Relaxed structures: Sb2Te5

In Sb2Te5, a fraction x of the Te atoms was replaced by Se. Every composition used one cell of 7 atoms with 5 of these sites, and the atoms and the lattice relaxed.

Sb2Te5 (C2/m), relaxed in PBEsol+D3 (GPAW):
{"group": "C2/m", "cell": {"a": 14.069, "b": 4.172, "c": 8.429, "beta": 115.06}, "sites": [["Sb", "4i", 0.1199, 0.5, 0.3329], ["Te", "2a", 0, 0, 0], ["Te", "4i", 0.1139, 0.5, 0.8809], ["Te", "4i", 0.1376, 0, 0.5804]]}

Sb2Te5 (C2/m), relaxed in r2SCAN+D3(BJ) (VASP):
{"group": "C2/m", "cell": {"a": 15.244, "b": 4.151, "c": 9.182, "beta": 111.21}, "sites": [["Sb", "4i", 0.1236, 0.5, 0.3278], ["Te", "2a", 0, 0, 0], ["Te", "4i", 0.0791, 0.5, 0.8405], ["Te", "4i", 0.1344, 0, 0.5462]]}

Sb2Te5 (C2/m), relaxed in SCAN+rVV10 (VASP):
{"group": "C2/m", "cell": {"a": 14.996, "b": 4.18, "c": 8.836, "beta": 116.32}, "sites": [["Sb", "4i", 0.1199, 0.5, 0.3411], ["Te", "2a", 0, 0, 0], ["Te", "4i", 0.0983, 0.5, 0.8723], ["Te", "4i", 0.1401, 0, 0.5784]]}

Sb2Te5 (C2/m), relaxed in HSE06+D3(BJ) (VASP):
{"group": "C2/m", "cell": {"a": 14.36, "b": 4.094, "c": 8.621, "beta": 117.52}, "sites": [["Sb", "4i", 0.1167, 0.5, 0.3379], ["Te", "2a", 0, 0, 0], ["Te", "4i", 0.1122, 0.5, 0.8904], ["Te", "4i", 0.1396, 0, 0.5817]]}

Sb2Te5 (C2/m), relaxed in LDA (SIESTA):
{"group": "C2/m", "cell": {"a": 13.862, "b": 4.217, "c": 8.542, "beta": 115.0}, "sites": [["Sb", "4i", 0.1176, 0.5, 0.3304], ["Te", "2a", 0, 0, 0], ["Te", "4i", 0.1251, 0.5, 0.8939], ["Te", "4i", 0.1379, 0, 0.5799]]}

Sb2Te3Se2 (Cm), unstable to distortion according to a learned potential, relaxed in r2SCAN+D3(BJ) (VASP):
{"group": "Cm", "cell": {"a": 14.659, "b": 3.978, "c": 8.972, "beta": 107.91}, "sites": [["Sb", "2a", 0.1275, 0.5, 0.318], ["Sb", "2a", 0.3689, 0, 0.6853], ["Se", "2a", 0.0017, 0, 0.0075], ["Se", "2a", 0.1343, 0, 0.5167], ["Te", "2a", 0.0718, 0.5, 0.8438], ["Te", "2a", 0.3725, 0.5, 0.4649], ["Te", "2a", 0.4232, 0, 0.1638]]}

Sb2Te3Se2 (Cm), unstable to distortion according to a learned potential, relaxed in HSE06+D3(BJ) (VASP):
{"group": "Cm", "cell": {"a": 13.422, "b": 3.944, "c": 8.396, "beta": 105.94}, "sites": [["Sb", "2a", 0.1342, 0.5, 0.3023], ["Sb", "2a", 0.3697, 0, 0.6894], ["Se", "2a", 0.3673, 0.5, 0.478], ["Se", "2a", 0.4966, 0.5, 0.9937], ["Te", "2a", 0.094, 0.5, 0.8445], ["Te", "2a", 0.1264, 0, 0.5363], ["Te", "2a", 0.4118, 0, 0.1559]]}

Sb2Te3Se2 (Cm), unstable to distortion according to a learned potential, relaxed in LDA (SIESTA):
{"group": "Cm", "cell": {"a": 13.567, "b": 4.072, "c": 8.196, "beta": 113.78}, "sites": [["Sb", "2a", 0.1161, 0.5, 0.3309], ["Sb", "2a", 0.3753, 0, 0.6836], ["Se", "2a", 0.0145, 0, 0.0138], ["Se", "2a", 0.1359, 0, 0.5683], ["Te", "2a", 0.1191, 0.5, 0.8838], ["Te", "2a", 0.3633, 0.5, 0.4228], ["Te", "2a", 0.3756, 0, 0.0968]]}

Sb2Te2Se3 (C2/m), unstable to distortion according to a learned potential, relaxed in PBEsol+D3 (GPAW):
{"group": "C2/m", "cell": {"a": 12.328, "b": 3.976, "c": 8.095, "beta": 100.83}, "sites": [["Sb", "4i", 0.1437, 0.5, 0.3026], ["Se", "2a", 0, 0, 0], ["Se", "4i", 0.1285, 0, 0.5188], ["Te", "4i", 0.0992, 0.5, 0.8263]]}

Sb2Te2Se3 (C2/m), unstable to distortion according to a learned potential, relaxed in r2SCAN+D3(BJ) (VASP):
{"group": "C2/m", "cell": {"a": 13.691, "b": 3.907, "c": 8.888, "beta": 105.6}, "sites": [["Sb", "4i", 0.1339, 0.5, 0.3129], ["Se", "2a", 0, 0, 0], ["Se", "4i", 0.1296, 0, 0.5102], ["Te", "4i", 0.0812, 0.5, 0.8338]]}

Sb2Te2Se3 (C2/m), unstable to distortion according to a learned potential, relaxed in SCAN+rVV10 (VASP):
{"group": "C2/m", "cell": {"a": 13.776, "b": 3.908, "c": 8.818, "beta": 105.66}, "sites": [["Sb", "4i", 0.1326, 0.5, 0.3154], ["Se", "2a", 0, 0, 0], ["Se", "4i", 0.1297, 0, 0.5165], ["Te", "4i", 0.0814, 0.5, 0.8347]]}

Sb2Te2Se3 (C2/m), unstable to distortion according to a learned potential, relaxed in HSE06+D3(BJ) (VASP):
{"group": "C2/m", "cell": {"a": 12.419, "b": 3.908, "c": 8.255, "beta": 102.09}, "sites": [["Sb", "4i", 0.1427, 0.5, 0.3007], ["Se", "2a", 0, 0, 0], ["Se", "4i", 0.1292, 0, 0.5093], ["Te", "4i", 0.0954, 0.5, 0.8291]]}

Sb2Te2Se3 (C2/m), unstable to distortion according to a learned potential, relaxed in LDA (SIESTA):
{"group": "C2/m", "cell": {"a": 12.463, "b": 4.042, "c": 8.17, "beta": 100.95}, "sites": [["Sb", "4i", 0.1451, 0.5, 0.301], ["Se", "2a", 0, 0, 0], ["Se", "4i", 0.1286, 0, 0.517], ["Te", "4i", 0.0981, 0.5, 0.8229]]}

Sb2TeSe4 (C2/m), unstable to distortion according to a learned potential, relaxed in r2SCAN+D3(BJ) (VASP):
{"group": "C2/m", "cell": {"a": 14.142, "b": 3.875, "c": 8.892, "beta": 102.64}, "sites": [["Sb", "4i", 0.1399, 0.5, 0.3176], ["Se", "4i", 0.0502, 0.5, 0.8015], ["Se", "4i", 0.1308, 0, 0.5134], ["Te", "2a", 0, 0, 0]]}

Sb2TeSe4 (C2/m), unstable to distortion according to a learned potential, relaxed in HSE06+D3(BJ) (VASP):
{"group": "C2/m", "cell": {"a": 12.761, "b": 3.896, "c": 8.298, "beta": 100.05}, "sites": [["Sb", "4i", 0.147, 0.5, 0.3044], ["Se", "4i", 0.0661, 0.5, 0.8013], ["Se", "4i", 0.1296, 0, 0.5095], ["Te", "2a", 0, 0, 0]]}

Sb2TeSe4 (C2/m), unstable to distortion according to a learned potential, relaxed in LDA (SIESTA):
{"group": "C2/m", "cell": {"a": 12.773, "b": 4.005, "c": 8.161, "beta": 98.34}, "sites": [["Sb", "4i", 0.1512, 0.5, 0.3062], ["Se", "4i", 0.0676, 0.5, 0.7927], ["Se", "4i", 0.1287, 0, 0.5201], ["Te", "2a", 0, 0, 0]]}

Sb2Se5 (C2/m), unstable to distortion according to a learned potential, relaxed in rev-vdW-DF2 (VASP) (doubtful):
{"group": "C2/m", "cell": {"a": 13.815, "b": 3.843, "c": 8.308, "beta": 102.71}, "sites": [["Sb", "4i", 0.1383, 0.5, 0.3093], ["Se", "2a", 0, 0, 0], ["Se", "4i", 0.0606, 0.5, 0.817], ["Se", "4i", 0.1297, 0, 0.5266]]}

Sb2Se5 (C2/m), unstable to distortion according to a learned potential, relaxed in r2SCAN+D3(BJ) (VASP):
{"group": "C2/m", "cell": {"a": 14.39, "b": 3.777, "c": 8.615, "beta": 103.22}, "sites": [["Sb", "4i", 0.1366, 0.5, 0.3116], ["Se", "2a", 0, 0, 0], ["Se", "4i", 0.049, 0.5, 0.8155], ["Se", "4i", 0.1305, 0, 0.5178]]}

Sb2Se5 (C2/m), unstable to distortion according to a learned potential, relaxed in SCAN+rVV10 (VASP):
{"group": "C2/m", "cell": {"a": 14.535, "b": 3.771, "c": 8.634, "beta": 103.64}, "sites": [["Sb", "4i", 0.1353, 0.5, 0.3143], ["Se", "2a", 0, 0, 0], ["Se", "4i", 0.0488, 0.5, 0.8169], ["Se", "4i", 0.1303, 0, 0.5215]]}

Sb2Se5 (C2/m), unstable to distortion according to a learned potential, relaxed in HSE06+D3(BJ) (VASP):
{"group": "C2/m", "cell": {"a": 13.265, "b": 3.759, "c": 8.158, "beta": 101.39}, "sites": [["Sb", "4i", 0.1404, 0.5, 0.3023], ["Se", "2a", 0, 0, 0], ["Se", "4i", 0.0613, 0.5, 0.8166], ["Se", "4i", 0.1293, 0, 0.5178]]}

Sb2Se5 (C2/m), unstable to distortion according to a learned potential, relaxed in LDA (SIESTA):
{"group": "C2/m", "cell": {"a": 13.148, "b": 3.882, "c": 7.96, "beta": 99.92}, "sites": [["Sb", "4i", 0.1447, 0.5, 0.3029], ["Se", "2a", 0, 0, 0], ["Se", "4i", 0.0651, 0.5, 0.8072], ["Se", "4i", 0.1291, 0, 0.5288]]}
